Crystal record: PtNi2Si4 (R-3m)

The starting structure is a calculated one from the Alexandria database (agm002242988).

How was it computed?
Structure relaxed by r2SCAN in the program VASP. Relaxed separately: PBEsol (VASP) and the machine-learned potential PET-OMat-S.

Computing times, on virtual CPUs of a shared Intel Xeon server
Method | k-points | One run
r2SCAN (VASP) | 11×11×11 | not given
r2SCAN (GPAW) | 11×11×11 | 14 min on 8 CPUs
PBEsol (VASP) | 11×11×11 | not given
SCAN+rVV10 (VASP) | 11×11×11 | not given
HSE06 (VASP) | 10×10×10 | not given
HSE03 (VASP) | 10×10×10 | not given
PET-OMat-S | n/a | under 1 s on 1 CPU
PBEsol+DMFT (w2dynamics) | 10×10×10 | not given
One run is the wall time to compute the 7-atom cell from scratch, at fixed geometry with those k-points, plus any analysis of its bands, orbitals and charges, which differs between methods. HSE06 (VASP) takes its exact exchange from every second k-point along each axis. HSE03 (VASP) takes its exact exchange from every second k-point along each axis. DMFT's k-points and times are for primitive cells, which can have fewer atoms, and one run covers its bands and all the iterations of its loop.

The properties listed below are for a state with no moment on Ni. The density of states is a broadened average over interpolated bands, and can be 20% or more from the value at the Fermi level itself.

What does the calculation predict?
Property | r2SCAN | PBEsol | PET-OMat-S
Formation energy (eV/atom) | −0.485 | −0.566 | −0.467
Volume per atom (Å³) | 13.55 | 13.50 | 13.89
Bulk modulus (GPa) | n/a | 180 | 160
Density of states at E_F (states/eV per atom) | 0.26 | 0.27 | n/a
Shear modulus (GPa) | n/a | 69 | 59
Debye temperature from elasticity (K) | n/a | 427 | 396
Highest phonon at Γ (cm⁻¹) | n/a | 384 | 365

It has no band gap in r2SCAN. It has none in HSE06 or HSE03 either. Dynamical mean-field theory (PBEsol+DMFT in w2dynamics; U = 8.5 eV and J = 0.93 eV on Ni d) describes the paramagnet at 600 K. Such results depend on U and J. The paramagnet is a Fermi liquid. It has a mass enhancement of 1.0 and no large unscreened d moment.

What is known of its stability?
At 0 K, PBEsol finds no imaginary vibration at the zone centre.

Where are the atoms?
data_PtNi2Si4
_symmetry_space_group_name_H-M 'R-3m'
_symmetry_Int_Tables_number 166
_cell_length_a 3.667
_cell_length_b 3.667
_cell_length_c 24.442
_cell_angle_alpha 90
_cell_angle_beta 90
_cell_angle_gamma 120
loop_
_atom_site_label
_atom_site_fract_x
_atom_site_fract_y
_atom_site_fract_z
Si1 0 0 0.1965
Si2 0 0 0.3915
Ni1 0 0 0.1029
Pt1 0 0 0